Relaxed structures: Nb2CN

In Nb2CN, every Nb atom was replaced by Ti, Zr or Ta. Each began in the structure of Nb2CN, and the atoms and the lattice relaxed within its symmetry.

Ti2CN (Pmmm), relaxed in PBE (VASP):
{"group": "Pmmm", "cell": {"a": 3.034, "b": 6.076, "c": 8.574}, "sites": [["C", "2n", 0, 0.2522, 0.5], ["C", "2s", 0.5, 0, 0.2475], ["N", "2m", 0, 0.2536, 0], ["N", "2t", 0.5, 0.5, 0.246], ["Ti", "1b", 0.5, 0, 0], ["Ti", "1d", 0.5, 0, 0.5], ["Ti", "1f", 0.5, 0.5, 0], ["Ti", "1h", 0.5, 0.5, 0.5], ["Ti", "4u", 0, 0.2471, 0.2525]]}

Zr2CN (Pmmm), relaxed in PBE (VASP):
{"group": "Pmmm", "cell": {"a": 3.292, "b": 6.591, "c": 9.306}, "sites": [["C", "2n", 0, 0.2531, 0.5], ["C", "2s", 0.5, 0, 0.2461], ["N", "2m", 0, 0.256, 0], ["N", "2t", 0.5, 0.5, 0.2443], ["Zr", "1b", 0.5, 0, 0], ["Zr", "1d", 0.5, 0, 0.5], ["Zr", "1f", 0.5, 0.5, 0], ["Zr", "1h", 0.5, 0.5, 0.5], ["Zr", "4u", 0, 0.2466, 0.253]]}

Ta2CN (Pmmm), unstable to distortion according to a learned potential, relaxed in PBE (VASP):
{"group": "Pmmm", "cell": {"a": 3.138, "b": 6.317, "c": 8.92}, "sites": [["C", "2n", 0, 0.2506, 0.5], ["C", "2s", 0.5, 0, 0.2499], ["N", "2m", 0, 0.2512, 0], ["N", "2t", 0.5, 0.5, 0.2486], ["Ta", "1b", 0.5, 0, 0], ["Ta", "1d", 0.5, 0, 0.5], ["Ta", "1f", 0.5, 0.5, 0], ["Ta", "1h", 0.5, 0.5, 0.5], ["Ta", "4u", 0, 0.2384, 0.2545]]}

Zr2CN (Pmmm), held on the lattice of Nb2CN, relaxed in PBE (VASP):
{"group": "Pmmm", "cell": {"a": 3.139, "b": 6.311, "c": 8.925}, "sites": [["C", "2n", 0, 0.2525, 0.5], ["C", "2s", 0.5, 0, 0.2465], ["N", "2m", 0, 0.2545, 0], ["N", "2t", 0.5, 0.5, 0.2455], ["Zr", "1b", 0.5, 0, 0], ["Zr", "1d", 0.5, 0, 0.5], ["Zr", "1f", 0.5, 0.5, 0], ["Zr", "1h", 0.5, 0.5, 0.5], ["Zr", "4u", 0, 0.2484, 0.2519]]}
